Relaxed structures: InGaSb2

One point defect at a time was put into InGaSb2: In vacancy; Sb-on-In antisite; Sb vacancy (next to 3 Ga and 1 In). The perfect cell has 28 atoms. Its lattice was held, and the atoms relaxed.

A neutral Sb-on-In antisite in InGaSb2 (R3m), 28-atom cell, spin-polarized, relaxed in PBE (VASP):
{"group": "R3", "cell": {"a": 12.028, "c": 22.306}, "sites": [["Ga", "3a", 0, 0, 0.4993], ["Ga", "9b", 0.0493, 0.2408, "1/6"], ["Ga", "9b", 0.1443, 0.7145, 0.4968], ["In", "9b", 0.0454, 0.237, 0.6681], ["In", "9b", 0.147, 0.7177, 0.0018], ["Sb", "3a", 0, 0, 0.0004], ["Sb", "3a", 0, 0, 0.1353], ["Sb", "3a", 0, 0, 0.6202], ["Sb", "9b", 0.0485, 0.2395, 0.7963], ["Sb", "9b", 0.0508, 0.239, 0.2872], ["Sb", "9b", 0.1381, 0.7153, 0.618], ["Sb", "9b", 0.1426, 0.7135, 0.1301]]}

A neutral Sb vacancy (next to 3 Ga and 1 In) in InGaSb2 (R3m), 28-atom cell, relaxed in PBE (VASP):
{"group": "R3", "cell": {"a": 12.028, "c": 22.306}, "sites": [["Ga", "3a", 0, 0, 0.4968], ["Ga", "9b", 0.0475, 0.4385, 0.8367], ["Ga", "9b", 0.1412, 0.7091, 0.5026], ["In", "3a", 0, 0, 0.0459], ["In", "9b", 0.0572, 0.2437, 0.6615], ["In", "9b", 0.1317, 0.7155, 0.9948], ["Sb", "3a", 0, 0, 0.617], ["Sb", "9b", 0.0421, 0.2292, 0.7912], ["Sb", "9b", 0.0472, 0.2364, 0.2862], ["Sb", "9b", 0.1386, 0.7054, 0.1247], ["Sb", "9b", 0.1673, 0.7106, 0.6228]]}
